Relaxed structures: Sr2ZrO2Se2

In Sr2ZrO2Se2, every Sr atom was replaced by Ca, Ba or Pb. Each began in the structure of Sr2ZrO2Se2, and the atoms and the lattice relaxed within its symmetry.

Sr2ZrO2Se2 (I4/mmm), relaxed in LDA (VASP):
{"group": "I4/mmm", "cell": {"a": 4.188, "c": 15.508}, "sites": [["O", "4c", 0, 0.5, 0], ["Se", "4e", 0, 0, 0.1721], ["Sr", "4e", 0, 0, 0.3741], ["Zr", "2a", 0, 0, 0]]}

Sr2ZrO2Se2 (I4/mmm), relaxed in mBEEF (VASP):
{"group": "I4/mmm", "cell": {"a": 4.253, "c": 16.235}, "sites": [["O", "4c", 0, 0.5, 0], ["Se", "4e", 0, 0, 0.1671], ["Sr", "4e", 0, 0, 0.3725], ["Zr", "2a", 0, 0, 0]]}

Ca2ZrO2Se2 (I4/mmm), unstable to distortion according to a learned potential, relaxed in PBEsol (our DFT code):
{"group": "I4/mmm", "cell": {"a": 4.119, "c": 15.382}, "sites": [["Ca", "4e", 0, 0, 0.3717], ["O", "4c", 0, 0.5, 0], ["Se", "4e", 0, 0, 0.174], ["Zr", "2a", 0, 0, 0]]}

Ca2ZrO2Se2 (I4/mmm), unstable to distortion according to a learned potential, relaxed in r2SCAN (our DFT code):
{"group": "I4/mmm", "cell": {"a": 4.142, "c": 15.65}, "sites": [["Ca", "4e", 0, 0, 0.3707], ["O", "4c", 0, 0.5, 0], ["Se", "4e", 0, 0, 0.1722], ["Zr", "2a", 0, 0, 0]]}

Ca2ZrO2Se2 (I4/mmm), unstable to distortion according to a learned potential, relaxed in mBEEF (VASP):
{"group": "I4/mmm", "cell": {"a": 4.15, "c": 15.844}, "sites": [["Ca", "4e", 0, 0, 0.3702], ["O", "4c", 0, 0.5, 0], ["Se", "4e", 0, 0, 0.1704], ["Zr", "2a", 0, 0, 0]]}

Ba2ZrO2Se2 (I4/mmm), unstable to distortion according to a learned potential, relaxed in PBEsol (our DFT code):
{"group": "I4/mmm", "cell": {"a": 4.346, "c": 16.082}, "sites": [["Ba", "4e", 0, 0, 0.3739], ["O", "4c", 0, 0.5, 0], ["Se", "4e", 0, 0, 0.1681], ["Zr", "2a", 0, 0, 0]]}

Ba2ZrO2Se2 (I4/mmm), unstable to distortion according to a learned potential, relaxed in r2SCAN (our DFT code):
{"group": "I4/mmm", "cell": {"a": 4.389, "c": 16.365}, "sites": [["Ba", "4e", 0, 0, 0.3738], ["O", "4c", 0, 0.5, 0], ["Se", "4e", 0, 0, 0.1663], ["Zr", "2a", 0, 0, 0]]}

Ba2ZrO2Se2 (I4/mmm), unstable to distortion according to a learned potential, relaxed in mBEEF (VASP):
{"group": "I4/mmm", "cell": {"a": 4.392, "c": 16.62}, "sites": [["Ba", "4e", 0, 0, 0.3737], ["O", "4c", 0, 0.5, 0], ["Se", "4e", 0, 0, 0.1638], ["Zr", "2a", 0, 0, 0]]}

Pb2ZrO2Se2 (I4/mmm), relaxed in PBEsol (our DFT code):
{"group": "I4/mmm", "cell": {"a": 4.184, "c": 15.946}, "sites": [["O", "4c", 0, 0.5, 0], ["Pb", "4e", 0, 0, 0.3672], ["Se", "4e", 0, 0, 0.1728], ["Zr", "2a", 0, 0, 0]]}

Pb2ZrO2Se2 (I4/mmm), relaxed in r2SCAN (our DFT code):
{"group": "I4/mmm", "cell": {"a": 4.211, "c": 16.196}, "sites": [["O", "4c", 0, 0.5, 0], ["Pb", "4e", 0, 0, 0.3667], ["Se", "4e", 0, 0, 0.1713], ["Zr", "2a", 0, 0, 0]]}

Pb2ZrO2Se2 (I4/mmm), relaxed in LDA (VASP):
{"group": "I4/mmm", "cell": {"a": 4.161, "c": 15.703}, "sites": [["O", "4c", 0, 0.5, 0], ["Pb", "4e", 0, 0, 0.3689], ["Se", "4e", 0, 0, 0.1736], ["Zr", "2a", 0, 0, 0]]}

Pb2ZrO2Se2 (I4/mmm), relaxed in mBEEF (VASP):
{"group": "I4/mmm", "cell": {"a": 4.2, "c": 16.438}, "sites": [["O", "4c", 0, 0.5, 0], ["Pb", "4e", 0, 0, 0.3653], ["Se", "4e", 0, 0, 0.1694], ["Zr", "2a", 0, 0, 0]]}

Ba2ZrO2Se2 (I4/mmm), held on the lattice of Sr2ZrO2Se2, relaxed in HSE06 (our DFT code):
{"group": "I4/mmm", "cell": {"a": 4.23, "c": 16.046}, "sites": [["Ba", "4e", 0, 0, 0.3725], ["O", "4c", 0, 0.5, 0], ["Se", "4e", 0, 0, 0.1698], ["Zr", "2a", 0, 0, 0]]}

Ba2ZrO2Se2 (I4/mmm), held on the lattice of Sr2ZrO2Se2, relaxed in PBEsol (our DFT code):
{"group": "I4/mmm", "cell": {"a": 4.215, "c": 15.733}, "sites": [["Ba", "4e", 0, 0, 0.3732], ["O", "4c", 0, 0.5, 0], ["Se", "4e", 0, 0, 0.1717], ["Zr", "2a", 0, 0, 0]]}

Ba2ZrO2Se2 (I4/mmm), held on the lattice of Sr2ZrO2Se2, relaxed in r2SCAN (our DFT code):
{"group": "I4/mmm", "cell": {"a": 4.246, "c": 15.985}, "sites": [["Ba", "4e", 0, 0, 0.3729], ["O", "4c", 0, 0.5, 0], ["Se", "4e", 0, 0, 0.1702], ["Zr", "2a", 0, 0, 0]]}

Ba2ZrO2Se2 (I4/mmm), held on the lattice of Sr2ZrO2Se2, relaxed in mBEEF (VASP):
{"group": "I4/mmm", "cell": {"a": 4.253, "c": 16.238}, "sites": [["Ba", "4e", 0, 0, 0.3723], ["O", "4c", 0, 0.5, 0], ["Se", "4e", 0, 0, 0.168], ["Zr", "2a", 0, 0, 0]]}
